Computed properties of MnFe3Pt5Ni7 (P2)

This crystal was derived from Fe4Pt5Ni7 (Cmm2; itself made from Ni3Fe by substitution) by replacing 25% of the Fe by Mn in an ordered pattern.

Method
We optimised the atoms and lattice with plane-wave PBEsol, keeping the symmetry. For comparison we relaxed it with the machine-learned potential PET-OMat-S.

Computing times, on virtual CPUs of a shared Intel Xeon (Granite Rapids) server
Method | k-points | One run
PBEsol | 6×6×4 | 3.8 min on 16 CPUs
PET-OMat-S | n/a | under 1 s on 1 CPU
One run is the wall time to compute the 16-atom cell from scratch, at fixed geometry with those k-points, plus any analysis of its bands, orbitals and charges, which differs between methods.

The density of states is a broadened average over interpolated bands, and can be 20% or more from the value at the Fermi level itself. The formation energy's elemental references include antiferromagnetic fcc Mn. The spins were started parallel, and another order may lie lower.

Structure
The crystal is monoclinic (P2). Its primitive cell in fractional coordinates:
a, b, c = 5.191, 5.183, 7.342 Å; α, β, γ = 90°, 90°, 88.74°
Mn 0 0.5 0.0108
Fe 0 0.5 0.4878
Fe 0.5 0 0.0098
Fe 0.5 0 0.4898
Ni 0.2504 0.7507 0.7439
Ni 0.2568 0.2516 0.2563
Ni 0.5 0.5 0.493
Ni 0.258 0.7472 0.2568
Ni 0.7496 0.2493 0.7439
Ni 0.7432 0.7484 0.2563
Ni 0.742 0.2528 0.2568
Pt 0.2552 0.2541 0.743
Pt 0.5 0.5 0.0095
Pt 0.7448 0.7459 0.743
Pt 0 0 0.0108
Pt 0 0 0.4884

Properties
Property | PBEsol | PET-OMat-S
Formation energy (eV/atom) | −0.162 | −0.193
Spin moment per atom (μB) | 1.19 | n/a
Volume per atom (Å³) | 12.34 | 12.81
Bulk modulus (GPa) | n/a | 165
Density of states within 0.4 eV of E_F (states/eV per atom) | 0.87 | n/a

It has no band gap in PBEsol, and the states at the Fermi level are mainly Ni d and Pt d.

Stability
At 0 K, PET-OMat-S finds no imaginary vibration in a supercell of 64 atoms. Its PBEsol energy of mixing from Fe4Pt5Ni7 and Mn4Pt5Ni7 in the Cmm2 structure is −5 meV/atom.